Crystal record: Cr2AsTe6 (P-31m)

This crystal was modelled from Cr2SbTe6 (P-31m) by replacing Sb by As.

Structure relaxed by PBEsol in the program VASP. Also run on that structure: the hybrid HSE06 (VASP). Relaxed separately: the machine-learned potential SevenNet-l3i5.

Computing times, on virtual CPUs of a shared Intel Xeon server
Method | k-points | One run
PBEsol (VASP) | 5×5×5 | not given
SCAN+rVV10 (VASP) | 5×5×5 | not given
r2SCAN+rVV10 (VASP) | 5×5×5 | not given
HSE06 (VASP) | 3×3×3 | not given
SevenNet-l3i5 | n/a | under 1 s on 1 CPU
PBEsol+DMFT (w2dynamics) | 6×6×6 | 6.7 min on 8 CPUs
One run is the wall time to compute the 9-atom cell from scratch, at fixed geometry with those k-points, plus any analysis of its bands, orbitals and charges, which differs between methods. DMFT's k-points and times are for primitive cells, which can have fewer atoms, and one run covers its bands and all the iterations of its loop.

The anisotropy is the energy with the spins across an axis, as a mean over such directions, less that with them along it. Here that axis is the crystal's main axis of symmetry. It is the spin-orbit part alone, with no dipolar or shape energy, for a perfectly ordered crystal at 0 K, from the magnetic force theorem on a finer k-mesh than the one listed (in the first method, 11×11×12). In tests on 17 metals, PBEsol gave the measured sign for 16, but came within a factor of two for only 10. A semiconductor whose gap it closes can get the wrong sign, as MnTe did. Bulk Cr2AsTe6 was computed with parallel spins. At its relaxed geometry under PBEsol, one antiparallel start ends about 145 meV per magnetic atom higher, and no other order was tried.

Property | PBEsol | HSE06 | SevenNet-l3i5
Formation energy (eV/atom) | −0.090 | n/a | −0.167
Spin moment per atom (μB) | 0.48 | 0.39 | n/a
Volume per atom (Å³) | 25.24 | n/a | 28.06
Magnetocrystalline anisotropy (positive for an easy axis), in meV/atom | −0.178 | n/a | n/a

It has no band gap in PBEsol, and the states at the Fermi level are mainly Te p and Cr d. Dynamical mean-field theory (PBEsol+DMFT in w2dynamics; U = 4.5 eV and J = 0.7 eV on Cr d; a static U of 2 eV on As p and 2 eV on Te p) describes the paramagnet at 600 K. Such results depend on U and J, and some true Mott insulators stay metals. The paramagnet is a bad metal, in which d electrons of Cr scatter too strongly to form quasiparticles, so it has no mass enhancement. It has unscreened d moments of up to 3.0 μB.

At 0 K, SevenNet-l3i5 finds no imaginary vibration in a supercell of 72 atoms.

The crystal is trigonal (P-31m). Its primitive cell in extended XYZ format, in Å:
9
Lattice="6.8328 0 0 -3.4164 5.9173 0 0 0 5.618" pbc="T T T"
Cr 0 3.945 0
Cr 3.416 1.972 0
As 0 0 0
Te 2.42 0 1.474
Te 4.412 0 4.144
Te -1.21 2.096 1.474
Te -2.206 3.821 4.144
Te 2.206 3.821 1.474
Te 1.21 2.096 4.144